Relaxed structures: ScAgTe2

The amount of Se in ScAgTe2 was varied, by putting it in place of one Te atom in cells of 36, 16 and 8 atoms. In each cell the atoms and the lattice relaxed.

ScAgTe2 (P-3m1), relaxed in HSE06 (our DFT code):
{"group": "P-3m1", "cell": {"a": 4.203, "c": 6.934}, "sites": [["Ag", "1a", 0, 0, 0], ["Sc", "1b", 0, 0, 0.5], ["Te", "2d", "1/3", "2/3", 0.2603]]}

ScAgTe2 (P-3m1), relaxed in rMS-RPBEl (VASP):
{"group": "P-3m1", "cell": {"a": 4.224, "c": 6.844}, "sites": [["Ag", "1a", 0, 0, 0], ["Sc", "1b", 0, 0, 0.5], ["Te", "2d", "1/3", "2/3", 0.2531]]}

ScAgTe2 (P-3m1), relaxed in r2SCAN+SOC (our DFT code):
{"group": "P-3m1", "cell": {"a": 4.212, "c": 6.901}, "sites": [["Ag", "1a", 0, 0, 0], ["Sc", "1b", 0, 0, 0.5], ["Te", "2d", "1/3", "2/3", 0.2579]]}

Se substituting for Te in ScAgTe2 (P-3m1), 5.56% Se, relaxed in HSE06 (our DFT code):
{"group": "R3m", "cell": {"a": 12.577, "c": 20.762}, "sites": [["Ag", "9b", 0.1073, 0.2146, 0.8903], ["Ag", "9b", 0.1094, 0.2188, 0.5541], ["Ag", "9b", 0.1097, 0.5548, 0.8891], ["Sc", "9b", 0.1064, 0.2129, 0.0544], ["Sc", "9b", 0.1101, 0.555, 0.3884], ["Sc", "9b", 0.1111, 0.2222, 0.3886], ["Se", "3a", 0, 0, 0.9857], ["Te", "3a", 0, 0, 0.3086], ["Te", "3a", 0, 0, 0.6422], ["Te", "9b", 0.2211, 0.4422, 0.1338], ["Te", "9b", 0.2213, 0.1106, 0.8024], ["Te", "9b", 0.2217, 0.4435, 0.8032], ["Te", "18c", 0.0023, 0.3353, 0.6418]]}

Se substituting for Te in ScAgTe2 (P-3m1), 5.56% Se, relaxed in PBEsol (our DFT code):
{"group": "R3m", "cell": {"a": 12.43, "c": 20.091}, "sites": [["Ag", "9b", 0.107, 0.214, 0.8908], ["Ag", "9b", 0.1098, 0.2196, 0.554], ["Ag", "9b", 0.1102, 0.5551, 0.8892], ["Sc", "9b", 0.1061, 0.2122, 0.0541], ["Sc", "9b", 0.1101, 0.5551, 0.3883], ["Sc", "9b", 0.1107, 0.5553, 0.0554], ["Se", "3a", 0, 0, 0.982], ["Te", "3a", 0, 0, 0.3064], ["Te", "3a", 0, 0, 0.6394], ["Te", "9b", 0.2209, 0.4418, 0.1362], ["Te", "9b", 0.221, 0.1105, 0.8052], ["Te", "9b", 0.2217, 0.4433, 0.8057], ["Te", "18c", 0.0022, 0.3352, 0.6392]]}

Se substituting for Te in ScAgTe2 (P-3m1), 5.56% Se, relaxed in r2SCAN (our DFT code):
{"group": "R3m", "cell": {"a": 12.598, "c": 20.658}, "sites": [["Ag", "9b", 0.1067, 0.2135, 0.8906], ["Ag", "9b", 0.1095, 0.2191, 0.5541], ["Ag", "9b", 0.1099, 0.5549, 0.8891], ["Sc", "9b", 0.1064, 0.2128, 0.0543], ["Sc", "9b", 0.11, 0.555, 0.3883], ["Sc", "9b", 0.1111, 0.2222, 0.3887], ["Se", "3a", 0, 0, 0.9848], ["Te", "3a", 0, 0, 0.3079], ["Te", "3a", 0, 0, 0.6414], ["Te", "9b", 0.2211, 0.4422, 0.1346], ["Te", "9b", 0.2211, 0.1106, 0.8033], ["Te", "9b", 0.2218, 0.4436, 0.8037], ["Te", "18c", 0.0023, 0.3353, 0.641]]}

Se substituting for Te in ScAgTe2 (P-3m1), 12.5% Se, relaxed in HSE06 (our DFT code):
16
Lattice="-4.1675 0.0088 -6.9223 4.1675 0.0088 -6.9223 4.1675 -7.2142 0.0095" pbc="T T T"
Sc 4.167 -7.127 -10.38
Sc 2.155 -3.644 -10.42
Te 0 -2.42 -8.77
Te 2.059 -5.999 -8.687
Te 6.276 -5.999 -8.687
Te 4.167 -2.375 -8.733
Ag 0 -0.038 -6.954
Ag 0 -7.132 -6.852
Ag -2.045 -3.58 -6.936
Ag 2.045 -3.58 -6.936
Te 4.167 -4.807 -5.166
Te -2.092 -1.2 -5.136
Te 2.092 -1.2 -5.136
Se 0 -4.827 -4.899
Sc 4.167 -7.207 -3.48
Sc 2.012 -3.653 -3.498

Se substituting for Te in ScAgTe2 (P-3m1), 12.5% Se, relaxed in PBEsol (our DFT code):
16
Lattice="-4.1178 0.0052 -6.6964 4.1178 0.0052 -6.6964 4.1178 -7.1323 0.0056" pbc="T T T"
Sc 4.118 -7.041 -10.057
Sc 2.138 -3.605 -10.086
Te 2.035 -5.931 -8.357
Te 6.2 -5.931 -8.357
Te 0 -2.396 -8.437
Te 4.118 -2.357 -8.387
Ag -2.002 -3.562 -6.689
Ag 2.002 -3.562 -6.689
Ag 0 -0.03 -6.735
Ag 0 -7.063 -6.631
Te 4.118 -4.752 -5.047
Te -2.064 -1.186 -5.021
Te 2.064 -1.186 -5.021
Se 0 -4.766 -4.822
Sc 1.98 -3.61 -3.39
Sc 0 0.003 -3.372

Se substituting for Te in ScAgTe2 (P-3m1), 12.5% Se, relaxed in r2SCAN (our DFT code):
16
Lattice="-4.1725 0.0067 -6.8855 4.1725 0.0067 -6.8855 4.1725 -7.2257 0.0073" pbc="T T T"
Sc 2.16 -3.649 -10.368
Sc 4.173 -7.139 -10.333
Te 0 -2.426 -8.703
Te 4.173 -2.385 -8.671
Te 2.062 -6.009 -8.63
Te 6.283 -6.009 -8.63
Ag -2.034 -3.6 -6.887
Ag 2.034 -3.6 -6.887
Ag 0 -0.034 -6.921
Ag 0 -7.143 -6.818
Te 4.173 -4.815 -5.155
Te -2.094 -1.202 -5.128
Te 2.094 -1.202 -5.128
Se 0 -4.832 -4.897
Sc 2.013 -3.656 -3.482
Sc 0 0.003 -3.471

Se substituting for Te in ScAgTe2 (P-3m1), 25% Se, relaxed in HSE06 (our DFT code):
8
Lattice="4.1231 0 0 -2.0615 3.5707 0 0 0 13.7943" pbc="T T T"
Ag 0 0 0.079
Se 0 2.38 1.881
Sc 0 0 3.3
Te 2.062 1.19 5.019
Ag 0 0 6.836
Te 0 2.38 8.699
Sc 0 0 10.382
Te 2.062 1.19 12.084

Se substituting for Te in ScAgTe2 (P-3m1), 25% Se, relaxed in PBEsol (our DFT code):
8
Lattice="4.0762 0 0 -2.0381 3.5301 0 0 0 13.3552" pbc="T T T"
Ag 0 0 0.088
Se 0 2.353 1.763
Sc 0 0 3.185
Te 2.038 1.177 4.906
Ag 0 0 6.626
Te 0 2.353 8.366
Sc 0 0 10.053
Te 2.038 1.177 11.755

Se substituting for Te in ScAgTe2 (P-3m1), 25% Se, relaxed in r2SCAN (our DFT code):
8
Lattice="4.1299 0 0 -2.065 3.5766 0 0 0 13.7133" pbc="T T T"
Ag 0 0 0.086
Se 0 2.384 1.849
Sc 0 0 3.271
Te 2.065 1.192 5
Ag 0 0 6.799
Te 0 2.384 8.632
Sc 0 0 10.324
Te 2.065 1.192 12.035

Se substituting for Te in ScAgTe2 (P-3m1), 25% Se, relaxed in rMS-RPBEl (VASP):
8
Lattice="4.1567 0 0 -2.0783 3.5998 0 0 0 13.6062" pbc="T T T"
Ag 0 0 0.023
Se 0 2.4 1.84
Sc 0 0 3.266
Te 2.078 1.2 5.014
Ag 0 0 6.745
Te 0 2.4 8.534
Sc 0 0 10.237
Te 2.078 1.2 11.964

Se substituting for Te in ScAgTe2 (P-3m1), 25% Se, relaxed in r2SCAN+SOC (our DFT code):
8
Lattice="4.1306 0 0 -2.0653 3.5772 0 0 0 13.7114" pbc="T T T"
Ag 0 0 0.087
Se 0 2.385 1.849
Sc 0 0 3.27
Te 2.065 1.192 5
Ag 0 0 6.797
Te 0 2.385 8.631
Sc 0 0 10.322
Te 2.065 1.192 12.033
